Computed properties of Cs2Rb2K4Pd3PtTe8 (P1)

This crystal was derived from RbKPtTe2 (Imm2) by replacing 50% of the Rb by Cs in an ordered pattern, then replacing 75% of the Pt by Pd in an ordered pattern.

Method
Structure relaxed by HSE06 in our DFT code. Relaxed separately: r2SCAN (our DFT code) and the machine-learned potential MACE-MPA-0.

Computing times, on virtual CPUs of a shared AMD EPYC server
Method | k-points | One run
HSE06 (our DFT code) | 3×3×3 | 2.4 min on 8 CPUs
r2SCAN (our DFT code) | 3×3×3 | 4.4 min on 2 CPUs
SCAN+rVV10 (VASP) | 3×3×3 | not given
RS-DDH (our DFT code) | 2×2×2 | 69 s on 4 CPUs
MACE-MPA-0 | n/a | under 1 s on 1 CPU
One run is the wall time to compute the 20-atom cell from scratch, at fixed geometry with those k-points, plus any analysis of its bands, orbitals and charges, which differs between methods. One run of RS-DDH (our DFT code) leaves out the run for its permittivity.

Spin-orbit coupling is left out of the properties listed below, though the crystal holds Pt and Te.

Structure
The crystal is triclinic (P1). Its primitive cell in POSCAR format:
Cs2Rb2K4Pd3PtTe8
1.0
5.5011 7.2747 -0.006
-6.3636 3.5994 -5.3809
-6.354 3.5834 5.3587
K Cs Rb Te Pt Pd
4 2 2 8 1 3
Direct
0.9981 0.4025 0.5938
0.5003 0.9031 0.0974
0.7509 0.1603 0.3427
0.2496 0.6564 0.8421
0 0.0062 0.9932
0.5003 0.5079 0.4933
0.7513 0.7569 0.7456
0.2506 0.2566 0.2434
0.1558 0.6417 0.247
0.6559 0.1431 0.7478
0.9103 0.4048 0.9937
0.4103 0.9051 0.4928
0.59 0.5077 0.0954
0.0898 0.0066 0.5943
0.3436 0.2527 0.8572
0.8435 0.7522 0.357
0.872 0.5771 0.1745
0.3722 0.0777 0.6738
0.6278 0.3266 0.9229
0.1276 0.8253 0.4217

Properties
Property | HSE06 | r2SCAN | MACE-MPA-0
Band gap (eV) | 1.21 | 0.90 | n/a
Formation energy (eV/atom) | −0.962 | −0.948 | −0.824
Volume per atom (Å³) | 35.45 | 35.29 | 36.32
Bulk modulus (GPa) | n/a | n/a | 21

In HSE06 the gap is indirect.

Stability
At 0 K, MACE-MPA-0 finds no imaginary vibration at the zone centre.